Computed properties of Sc2Hf2Pd9Pt3 (C2/m)

This crystal was built from ScHfPt6 (P4/mmm) by replacing 75% of the Pt by Pd in an ordered pattern, then rearranging the Pt and Pd atoms into a pattern of space group C2/m.

How was it computed?
r2SCAN: meta-GGA DFT (VASP), gave the structure
PBEsol: plane-wave DFT (Quantum ESPRESSO), relaxed for itself
PET-OMat-S: machine-learned potential, relaxed for itself

Computing times, on virtual CPUs of a shared Intel Xeon server
Method | k-points | One run
r2SCAN (VASP) | 6×6×6 | not given
r2SCAN (GPAW) | 6×6×6 | 26 min on 8 CPUs
PBEsol (Quantum ESPRESSO) | 6×6×6 | not given
r2SCAN-L (VASP) | 6×6×6 | not given
PET-OMat-S | n/a | under 1 s on 1 CPU
One run is the wall time to compute the 16-atom cell from scratch, at fixed geometry with those k-points, plus any analysis of its bands, orbitals and charges, which differs between methods.

The density of states is a broadened average over interpolated bands, and can be 20% or more from the value at the Fermi level itself. The k-mesh alone can make changes of about 3% in the density of states, so its trend here is hardly resolved.

Where are the atoms?
The crystal is monoclinic (C2/m). Its primitive cell in POSCAR format:
Sc2Hf2Pd9Pt3
1.0
-3.9846 3.9779 0.0013
-3.9846 -3.9779 0.0013
3.9819 0 7.9723
Sc Hf Pd Pt
2 2 9 3
Direct
0.0027 0.9973 0
0.4973 0.5027 0
0.25 0.25 0.5
0.75 0.75 0.5
0.9992 0.4992 0.9983
0.5008 0.0008 0.0017
0.75 0.25 0.5
0.8753 0.3753 0.2505
0.6247 0.1247 0.7495
0.8758 0.876 0.2518
0.376 0.3758 0.2518
0.124 0.1242 0.7482
0.6242 0.624 0.7482
0.25 0.75 0.5
0.377 0.877 0.254
0.123 0.623 0.746

What is known of its stability?
At 0 K, PET-OMat-S finds no imaginary vibration in a supercell of 64 atoms.

What does the calculation predict?
Formation energy (eV/atom): r2SCAN gives −0.986, PBEsol gives −0.970, PET-OMat-S gives −0.948
Volume per atom (Å³): r2SCAN gives 15.80, PBEsol gives 15.43, PET-OMat-S gives 16.12
Bulk modulus (GPa): PET-OMat-S gives 170
Density of states within 0.4 eV of E_F (states/eV per atom): r2SCAN gives 0.46, PBEsol gives 0.48

It has no band gap in r2SCAN, and the states at the Fermi level are mainly Pd d and Pt d.